Relaxed structures: AgO

Biaxial strain was applied to AgO in the (001) plane. Positive strain is tensile. The atoms and the rest of the lattice relaxed, so that the only stress is the imposed one.

AgO (P21/c), relaxed in PBE (VASP):
{"group": "P2_1/c", "cell": {"a": 5.678, "b": 3.755, "c": 5.582, "beta": 105.85}, "sites": [["Ag", "2a", 0, 0, 0], ["Ag", "2d", 0.5, 0, 0.5], ["O", "4e", 0.2905, 0.6844, 0.2222]]}

AgO (P21/c), -0.8% biaxial strain in the (001) plane, relaxed in PBE (VASP):
{"group": "P2_1/c", "cell": {"a": 5.633, "b": 3.725, "c": 5.602, "beta": 105.03}, "sites": [["Ag", "2a", 0, 0, 0], ["Ag", "2d", 0.5, 0, 0.5], ["O", "4e", 0.2888, 0.6841, 0.2247]]}

AgO (P21/c), +0.8% biaxial strain in the (001) plane, relaxed in PBE (VASP):
{"group": "P2_1/c", "cell": {"a": 5.724, "b": 3.785, "c": 5.563, "beta": 106.64}, "sites": [["Ag", "2a", 0, 0, 0], ["Ag", "2d", 0.5, 0, 0.5], ["O", "4e", 0.2921, 0.685, 0.2197]]}

AgO (P21/c), +1.6% biaxial strain in the (001) plane, relaxed in PBE (VASP):
{"group": "P2_1/c", "cell": {"a": 5.77, "b": 3.815, "c": 5.547, "beta": 107.44}, "sites": [["Ag", "2a", 0, 0, 0], ["Ag", "2d", 0.5, 0, 0.5], ["O", "4e", 0.2936, 0.6857, 0.2171]]}

AgO (P21/c), +1.6% biaxial strain in the (001) plane, other dimensions held, relaxed in PBE (VASP):
{"group": "P2_1/c", "cell": {"a": 5.769, "b": 3.815, "c": 5.589, "beta": 106.09}, "sites": [["Ag", "2a", 0, 0, 0], ["Ag", "2d", 0.5, 0, 0.5], ["O", "4e", 0.294, 0.6965, 0.2169]]}
